Computed properties of HfZrZn (P63/mmc)

This crystal was modelled from HfZrAl (P63/mmc) by replacing Al by Zn.

Our DFT code relaxed the cell in r2SCAN, with our DFT code's soft PAW datasets, plane waves to 500 eV, Gaussian smearing of 0.1 eV. A copy was also relaxed with the hybrid HSE06 (our DFT code).

Computing times, on virtual CPUs of a shared AMD EPYC server
Method | k-points | One run
r2SCAN (our DFT code) | 9×9×7 | 53 s on 1 CPU
r2SCAN+rVV10 (VASP) | 9×9×7 | not given
HSE06 (our DFT code) | 7×7×6 | 60 s on 6 CPUs
One run is the wall time to compute the 6-atom cell from scratch, at fixed geometry with those k-points, plus any analysis of its bands, orbitals and charges, which differs between methods.

The plasma energy is the unscreened one, from the bands' slopes on the Fermi surface, which was sampled on a fine grid of its own, and not on the k-mesh. It is not the plasmon's energy, which is shifted by transitions between bands. Among metals that have been measured, Drude fits to optical data mostly come within 10% of such values for simple and noble metals. They are up to about 40% lower for transition metals and their compounds, and lower still for strongly correlated ones. The mean over directions is a root mean square. Spin-orbit coupling can matter with Hf: in tests on metals with 5d elements, it lowered the plasma energy by 5% typically and 17% at most. The product ρλ of resistivity and mean free path follows from the Fermi surface alone, which was sampled on a fine grid of its own, and not on the k-mesh. It assumes one mean free path λ for all electrons, and gives neither ρ nor λ by itself. The smaller it is, the less resistivity a thin film's or wire's surfaces add. As a guide to real films it is rough: among metals that have been measured, fits to resistivity against thickness match it for some, and are larger for most, at times tenfold. The mean over directions is a harmonic one. Spin-orbit coupling can matter with Hf: in tests on W and Pt, it raised ρλ by 10 to 25%. HSE06 tends to make a metal's bands too wide and its moments too large, so a GGA is often nearer to measurement.

The crystal is hexagonal (P63/mmc). Its primitive cell in extended XYZ format, in Å:
6
Lattice="4.7945 0 0 -2.3972 4.1522 0 0 0 5.902" pbc="T T T"
Zn 0 2.768 4.427
Zn 2.397 1.384 1.476
Zr 0 0 0
Zr 0 0 2.951
Hf 0 2.768 1.476
Hf 2.397 1.384 4.427

Formation energy (eV/atom): r2SCAN gives −0.101, HSE06 gives −0.040
Volume per atom (Å³): r2SCAN gives 19.58, HSE06 gives 19.97
Drude plasma energy (mean over directions), in eV: r2SCAN gives 3.79
Resistivity times mean free path, ρλ (mean over directions), in 10⁻¹⁶ Ω m²: r2SCAN gives 11.1

It has no band gap in r2SCAN, and the states at the Fermi level are mainly Zr d and Hf d. It has none in HSE06 either.

At 0 K, PBEsol in our DFT code finds no imaginary vibration at the zone centre, though HSE06 finds it unstable, with imaginary vibration at the zone centre (down to 171i cm⁻¹).